Tetragonal InAsS4 from first principles

InAsS4 was built from AlAsS4 (I-4) by replacing Al by In.

Method
VASP relaxed the cell in r2SCAN, with PBE PAW potentials (S, As, In_d), a 450 eV cutoff, Gaussian smearing of 0.02 eV. That geometry also served for the hybrid HSE06 (VASP). A copy was also relaxed with PBEsol (VASP).

Computing times, on virtual CPUs of a shared Intel Xeon server
Method | k-points | One run
r2SCAN (VASP) | 6×6×6 | not given
PBEsol (VASP) | 6×6×6 | not given
mBJ (VASP) | 6×6×6 | not given
TASK (GPAW) | 6×6×6 | 2.3 min on 2 CPUs
PBE0 (VASP) | 3×3×3 | not given
HSE06 (VASP) | 3×3×3 | not given
One run is the wall time to compute the 6-atom cell from scratch, at fixed geometry with those k-points, plus any analysis of its bands, orbitals and charges, which differs between methods.

The formation energy's elemental references include the S8 molecule. For the thermal conductivity, force constants were fitted to randomly displaced supercells, with k-meshes of their own, for the phonons' Boltzmann equation with three-phonon, four-phonon and isotope scattering. The crystal is perfect, ordered and at its 0 K volume, and conduction and scattering by electrons are left out. With r2SCAN or PBEsol, half of about 90 measured crystals came within a fifth and nine in ten within a factor of 2, not counting the softest and most anharmonic, for which no value is given. Where no program gave Born charges under r2SCAN, PBEsol's were used, which in eleven tests changed a value by up to 4%. A learned potential lacks long-range dipole forces, and is typically 10 to 25% from DFT.

Structure
The crystal is tetragonal, I-4 (No. 82), with a = 5.826 Å, c = 9.310 Å. Its sites are In 2a (0, 0, 0); S 8g (0.261, 0.208, 0.374); As 2d (1/2, 0, 1/4).

Properties
Property | Method and value
Band gap (eV) | r2SCAN gives 2.27, HSE06 gives 3.08, PBEsol gives 1.69
Formation energy (eV/atom) | r2SCAN gives −0.331, PBEsol gives −0.204
Volume per atom (Å³) | r2SCAN gives 26.33, PBEsol gives 25.10
Mean lattice thermal conductivity at 300 K (W/(m K)) | r2SCAN gives 2.73, PBEsol gives 1.55

In r2SCAN the gap is indirect; the valence edge is mainly S p; the conduction edge is mainly S p and As s.

Stability
At 0 K, r2SCAN finds no imaginary vibration at the zone centre.